Mg2Cd4S5Te (Cm)

This crystal was built from Mg2Cd4Se5Te (Cm; itself made from CdSe by substitution) by replacing Se by S.

Method
HSE06: hybrid DFT (VASP), gave the structure
r2SCAN: meta-GGA DFT (VASP), relaxed for itself
PET-OMAD-S: machine-learned potential, relaxed for itself

Computing times, on virtual CPUs of a shared Intel Xeon server
Method | k-points | One run
HSE06 (VASP) | 3×2×3 | 5.2 min on 12 CPUs
r2SCAN (VASP) | 6×4×6 | 3.7 min on 8 CPUs
MS0 (VASP) | 6×4×6 | 5.5 min on 4 CPUs
HSEsol (VASP) | 3×2×3 | 2.8 min on 16 CPUs
PET-OMAD-S | n/a | under 1 s on 1 CPU
One run is the wall time to compute the 12-atom cell from scratch, at fixed geometry with those k-points, plus any analysis of its bands, orbitals and charges, which differs between methods. Semilocal runs correct the energies, forces and stresses of HSE06 (VASP) for a coarse k-mesh, and a single run's time leaves them out.

Spin-orbit coupling is left out of the properties listed below, though the crystal holds Te. The formation energy's elemental references include the S8 molecule. The HSE06 k-mesh is coarse, which can put its gap about 0.1 eV off.

Properties
Property | Method and value
Band gap (eV) | HSE06 gives 1.81, r2SCAN gives 1.33
Formation energy (eV/atom) | HSE06 gives −0.921, r2SCAN gives −0.978, PET-OMAD-S gives −0.791
Volume per atom (Å³) | HSE06 gives 26.14, r2SCAN gives 26.07, PET-OMAD-S gives 25.50
Bulk modulus (GPa) | PET-OMAD-S gives 54

In HSE06 the gap is direct; the valence edge is mainly Te p; the conduction edge is mainly Cd s and S s. Local-orbital PBEsol+D3(BJ) in the program GPAW disagrees on the band gap, giving 0.76 eV. PBEsol in the program VASP disagrees on the band gap, giving 0.78 eV.

Stability
At 0 K, PET-OMAD-S finds no imaginary vibration in a supercell of 24 atoms.

Structure
The crystal is monoclinic (Cm). Its primitive cell in extended XYZ format, in Å:
12
Lattice="0 4.2012 0 -2.4232 0 6.8705 8.4484 -2.1006 6.8589" pbc="T T T"
Mg -2.222 0 6.728
Mg -1.205 2.101 3.635
S 3.571 2.101 7.743
S 0.003 0 7.708
S 6.099 2.101 11.157
S 4.781 0 4.229
S 1.157 2.101 4.316
Cd 4.681 0 6.786
Cd 1.2 2.101 6.884
Cd 3.631 2.101 10.321
Cd 2.339 0 3.403
Te 7.285 0 7.753